Computed properties of CoCuAl2 (P2/m)

This crystal was built from NiCuAl2 (P2/m; itself made from Cu by substitution) by replacing Ni by Co.

Method
VASP relaxed the cell in PBEsol, with PBE PAW potentials (Al, Co, Cu), a 500 eV cutoff, Gaussian smearing of 0.1 eV. A copy was also relaxed with the machine-learned potential MACE-MPA-0.

Computing times, on virtual CPUs of a shared server
Method | k-points | One run
PBEsol (VASP) | 9×13×8 | not given
r2SCAN (GPAW) | 9×13×8 | 2.7 min on 6 CPUs
MACE-MPA-0 | n/a | under 1 s on 1 CPU
One run is the wall time to compute the 4-atom cell from scratch, at fixed geometry with those k-points, plus any analysis of its bands, orbitals and charges, which differs between methods.

The density of states is a broadened average over interpolated bands, and can be 20% or more from the value at the Fermi level itself. The properties listed below are for a state with no moment on Co. The Fermi velocity is from interpolated bands, which at times puts it 10 to 20% too low.

Structure
The crystal is monoclinic, P2/m (No. 10), with a = 4.210 Å, b = 2.743 Å, c = 4.626 Å, β = 110.8°. Its sites are Al 1a (0, 0, 0), 1f (0, 1/2, 1/2); Co 1e (1/2, 1/2, 0); Cu 1g (1/2, 0, 1/2).

Properties
Property | Method and value
Formation energy (eV/atom) | PBEsol gives −0.185, MACE-MPA-0 gives −0.191
Volume per atom (Å³) | PBEsol gives 12.49, MACE-MPA-0 gives 12.86
Bulk modulus (GPa) | MACE-MPA-0 gives 130
Density of states at E_F (states/eV per atom) | PBEsol gives 0.55
Highest phonon at Γ (cm⁻¹) | PBEsol gives 420, MACE-MPA-0 gives 345
Mean Fermi velocity (10⁵ m/s) | PBEsol gives 4.2

It has no band gap in PBEsol, and the states at the Fermi level are mainly Co d.

Stability
At 0 K, PBEsol finds no imaginary vibration at the zone centre.